Relaxed structures: Ta2W5MoN8

In Ta2W5MoN8, one N atom in 16 (site 8 of 8) was replaced by C or Cl. All runs used one cell of 32 atoms, in which the atoms and the lattice relaxed.

Ta2W5MoN8 (P1), relaxed in r2SCAN:
32
Lattice="0.0049 -5.7545 0.0019 6.2655 -1.444 -0.0092 2.366 1.4336 9.158" pbc="T T T"
N 2.927 -4.318 0.388
N 2.925 -1.441 0.387
W 1.298 -5.755 0.624
W 1.295 -2.877 0.623
N 5.546 -4.318 1.472
N 5.544 -1.441 1.472
W 3.99 -5.757 1.692
W 3.988 -2.88 1.691
N 2.082 -2.883 2.684
N 2.079 -0.006 2.683
Mo 6.645 -5.765 2.829
Mo 6.642 -2.888 2.828
N 4.654 -5.759 3.809
N 4.652 -2.882 3.809
W 3.019 -4.32 3.985
W 3.016 -1.442 3.984
N 7.316 -5.764 4.97
N 7.313 -2.887 4.969
W 5.652 -4.32 5.122
W 5.65 -1.443 5.121
N 3.681 -4.321 6.107
N 3.679 -1.443 6.106
Ta 2.016 -2.881 6.296
Ta 2.014 -0.004 6.295
N 6.307 -4.323 7.245
N 6.304 -1.446 7.244
Ta 4.662 -2.884 7.446
Ta 4.66 -0.006 7.445
N 2.676 -2.883 8.414
N 2.673 -0.006 8.413
W 7.29 -2.885 8.6
W 7.287 -0.008 8.599

Ta2W5MoN8 (P1), relaxed in PBEsol:
32
Lattice="0.005 -5.7313 0.0023 6.2363 -1.4382 -0.0174 2.3428 1.4271 9.1101" pbc="T T T"
N 2.919 -4.301 0.383
N 2.916 -1.435 0.382
W 1.3 -5.732 0.613
W 1.298 -2.867 0.612
N 5.538 -4.303 1.471
N 5.535 -1.437 1.469
W 3.972 -5.735 1.684
W 3.969 -2.87 1.683
N 2.052 -2.871 2.661
N 2.05 -0.006 2.66
Mo 6.597 -5.74 2.818
Mo 6.594 -2.874 2.817
N 4.622 -5.737 3.785
N 4.62 -2.871 3.783
W 2.989 -4.302 3.958
W 2.986 -1.437 3.957
N 7.27 -5.741 4.933
N 7.267 -2.876 4.931
W 5.618 -4.304 5.086
W 5.615 -1.438 5.085
N 3.657 -4.304 6.067
N 3.654 -1.438 6.066
Ta 2 -2.869 6.263
Ta 1.997 -0.004 6.262
N 6.271 -4.306 7.202
N 6.268 -1.44 7.201
Ta 4.632 -2.872 7.404
Ta 4.63 -0.006 7.403
N 2.657 -2.872 8.372
N 2.654 -0.007 8.371
W 7.247 -0.009 8.549
W 7.25 -2.874 8.55

C substituting for N (site 8 of 8) in Ta2W5MoN8 (P1), 1 in 16, relaxed in r2SCAN:
32
Lattice="0.0008 -5.7698 0.0019 6.2574 -1.4433 -0.0229 2.3446 1.4392 9.1598" pbc="T T T"
N 2.928 -4.332 0.384
N 2.929 -1.44 0.382
W 1.292 -5.763 0.635
W 1.304 -2.89 0.598
N 5.531 -1.452 1.448
N 5.548 -4.326 1.477
W 3.993 -5.776 1.684
W 3.967 -2.887 1.692
N 2.066 -2.881 2.667
N 2.098 -0.002 2.664
Mo 6.612 -2.784 2.803
Mo 6.611 -5.864 2.859
N 4.623 -5.772 3.812
N 4.631 -2.881 3.792
W 2.982 -4.324 3.982
W 3 -1.448 3.972
C 7.261 -5.775 4.928
N 7.284 -2.89 4.958
W 5.643 -4.336 5.102
W 5.638 -1.443 5.122
N 3.666 -4.332 6.104
N 3.666 -1.443 6.098
Ta 1.991 -2.888 6.301
Ta 1.996 -0.004 6.292
N 6.281 -4.321 7.246
N 6.285 -1.454 7.248
Ta 4.638 -2.889 7.446
Ta 4.64 0 7.443
N 2.655 -2.896 8.419
N 2.659 0.005 8.418
W 7.271 -2.875 8.601
W 7.26 -0.018 8.583

C substituting for N (site 8 of 8) in Ta2W5MoN8 (P1), 1 in 16, relaxed in PBEsol:
32
Lattice="0.0028 -5.7431 0.0018 6.2278 -1.4388 -0.034 2.3165 1.4317 9.1121" pbc="T T T"
N 2.92 -4.309 0.377
N 2.923 -1.438 0.376
W 1.305 -5.745 0.6
W 1.303 -2.873 0.598
N 5.543 -4.309 1.468
N 5.543 -1.441 1.466
W 3.967 -5.748 1.679
W 3.962 -2.874 1.678
N 2.044 -2.873 2.642
N 2.04 -0.005 2.642
Mo 6.575 -5.753 2.819
Mo 6.569 -2.867 2.794
N 4.591 -5.751 3.781
N 4.601 -2.872 3.769
W 2.963 -1.44 3.948
W 2.956 -4.31 3.951
C 7.211 -5.748 4.882
N 7.227 -2.877 4.919
W 5.599 -4.316 5.074
W 5.598 -1.437 5.077
N 3.632 -4.313 6.064
N 3.635 -1.436 6.057
Ta 1.972 -2.873 6.264
Ta 1.972 -0.003 6.262
N 6.244 -4.306 7.201
N 6.243 -1.445 7.201
Ta 4.604 -2.874 7.401
Ta 4.605 -0.004 7.401
N 2.636 -2.879 8.376
N 2.635 -0.001 8.376
W 7.219 -2.874 8.546
W 7.22 -0.01 8.54

Cl substituting for N (site 8 of 8) in Ta2W5MoN8 (P1), 1 in 16, relaxed in r2SCAN:
32
Lattice="-0.0258 -5.8369 -0.0903 6.3617 -1.4309 -0.0329 2.4115 1.6138 9.3374" pbc="T T T"
N 3.031 -4.359 0.338
N 2.982 -1.443 0.357
W 1.24 -5.918 0.6
W 1.324 -2.898 0.631
N 5.545 -1.506 1.345
N 5.578 -4.39 1.355
W 4.012 -5.839 1.556
W 4.055 -2.941 1.605
Mo 6.612 -6.068 2.627
N 2.227 -2.899 2.618
N 2.189 0.038 2.646
Mo 6.635 -2.619 3.096
N 4.566 -5.896 3.596
N 4.611 -2.873 3.673
W 3.167 -4.383 3.868
W 3.053 -1.451 3.913
Cl 7.321 -5.588 4.857
N 7.618 -2.737 5.018
W 5.635 -3.872 5.342
W 5.577 -1.46 5.288
N 3.715 -4.209 6.214
N 3.75 -1.29 6.334
Ta 2.1 -2.711 6.441
Ta 2.109 0.122 6.448
N 6.438 -4.19 7.366
N 6.439 -1.291 7.367
Ta 4.744 0.173 7.617
Ta 4.705 -2.758 7.656
N 2.708 -2.781 8.578
N 2.748 0.14 8.595
W 7.428 -2.756 8.69
W 7.42 0.148 8.686

Cl substituting for N (site 8 of 8) in Ta2W5MoN8 (P1), 1 in 16, relaxed in PBEsol:
32
Lattice="-0.0231 -5.7866 -0.0556 6.2859 -1.4214 -0.0051 2.4101 1.5442 9.2801" pbc="T T T"
N 2.951 -4.324 0.383
N 2.959 -1.438 0.373
W 1.286 -5.812 0.579
W 1.314 -2.862 0.62
N 5.502 -1.478 1.437
N 5.552 -4.318 1.478
W 3.952 -5.8 1.641
W 3.956 -2.881 1.682
Mo 6.595 -5.882 2.604
N 2.062 -2.864 2.672
N 2.057 -0.005 2.673
Mo 6.556 -2.813 2.814
N 4.536 -5.885 3.652
N 4.612 -2.852 3.775
W 3.149 -4.362 3.896
W 2.969 -1.43 3.992
Cl 7.287 -5.622 4.885
N 7.421 -2.75 5.088
W 5.57 -1.449 5.097
W 5.61 -4.011 5.31
N 3.722 -4.211 6.235
N 3.744 -1.337 6.234
Ta 2.095 -2.741 6.434
Ta 2.089 0.063 6.447
N 6.384 -4.218 7.374
N 6.425 -1.339 7.427
Ta 4.744 0.111 7.539
Ta 4.723 -2.774 7.581
N 2.732 -2.783 8.541
N 2.763 0.097 8.543
W 7.365 -2.778 8.716
W 7.377 0.103 8.704

Cl substituting for N (site 8 of 8) in Ta2W5MoN8 (P1), 1 in 16, relaxed in HSEsol (doubtful: the cells may differ in a second way, such as a distortion that only some of them made, so their differences needn't come from the stated change):
32
Lattice="-0.0232 -5.7806 -0.0928 6.2853 -1.4196 -0.0401 2.3719 1.6028 9.2402" pbc="T T T"
N 2.981 -4.325 0.331
N 2.952 -1.433 0.348
W 1.237 -5.853 0.584
W 1.314 -2.874 0.611
N 5.517 -4.349 1.346
N 5.485 -1.498 1.337
W 3.969 -5.79 1.537
W 4.001 -2.917 1.591
Mo 6.547 -6.012 2.593
N 2.19 -2.876 2.592
N 2.159 0.035 2.614
Mo 6.544 -2.59 3.048
N 4.517 -5.845 3.553
N 4.551 -2.849 3.628
W 3.12 -4.348 3.832
W 3.005 -1.437 3.877
Cl 7.221 -5.524 4.796
N 7.503 -2.702 4.953
W 5.516 -1.437 5.204
W 5.573 -3.833 5.278
N 3.661 -4.164 6.132
N 3.693 -1.271 6.242
Ta 2.062 -2.681 6.372
Ta 2.069 0.131 6.379
N 6.355 -4.147 7.288
N 6.355 -1.278 7.29
Ta 4.68 0.175 7.525
Ta 4.643 -2.729 7.558
N 2.67 -2.748 8.494
N 2.711 0.146 8.506
W 7.33 -2.723 8.598
W 7.322 0.144 8.601
